Tetragonal RbGeTe2 from first principles

RbGeTe2 was built from KSnTe2 (I4/mcm) by replacing K by Rb, then replacing Sn by Ge.

The geometry is from r2SCAN (VASP, 500 eV cutoff) under symmetry constraints. Values from PBEsol (GPAW) and the machine-learned potential PET-OMat-S follow a separate relaxation.

Computing times, on virtual CPUs of a shared AMD EPYC server
Method | k-points | One run
r2SCAN (VASP) | 6×6×6 | not given
PBEsol (GPAW) | 6×6×6 | 2.4 min on 2 CPUs
MS1 (VASP) | 6×6×6 | not given
LAK (VASP) | 6×6×6 | not given
HSE06 (VASP) | 6×6×6 | not given
PET-OMat-S | n/a | under 1 s on 1 CPU
One run is the wall time to compute the 8-atom cell from scratch, at fixed geometry with those k-points, plus any analysis of its bands, orbitals and charges, which differs between methods. HSE06 (VASP) takes its exact exchange from every second k-point along each axis.

A machine-learned potential finds that this structure, once disturbed, distorts and gains at least 8 meV per atom. The density of states is a broadened average over interpolated bands, and can be 20% or more from the value at the Fermi level itself.

{"space_group": "I4/mcm (No. 140)", "abc_angstrom": [8.881, 8.881, 7.085], "angles": [90, 90, 90], "sites": [["Rb", "4a", 0, 0, 0.25], ["Ge", "4b", 0, 0.5, 0.25], ["Te", "8h", 0.1683, 0.3317, 0]]}

Property | r2SCAN | PBEsol | PET-OMat-S
Formation energy (eV/atom) | −0.564 | −0.459 | −0.482
Volume per atom (Å³) | 34.93 | 32.91 | 36.49
Density of states at E_F (states/eV per atom) | 0.29 | 0.28 | n/a

It has no band gap in r2SCAN, and the states at the Fermi level are mainly Te p and Ge s. It has none in HSE06 either.

At 0 K, PET-OMat-S finds it unstable, with imaginary vibration at the zone centre (down to 63i cm⁻¹).